Relaxed structures: VPtS4

In VPtS4, every S atom was replaced by Se or Te. Each began in the structure of VPtS4, and the atoms and the lattice relaxed within its symmetry.

VPtSe4 (P2/m), held on the lattice of VPtS4, spin-polarized, relaxed in PBE+D3(BJ) (VASP):
{"group": "P2/m", "cell": {"a": 5.121, "b": 3.404, "c": 5.976, "beta": 90.1}, "sites": [["Pt", "1f", 0, 0.5, 0.5], ["Se", "2m", 0.2844, 0, 0.674], ["Se", "2n", 0.2883, 0.5, 0.1611], ["V", "1a", 0, 0, 0]]}
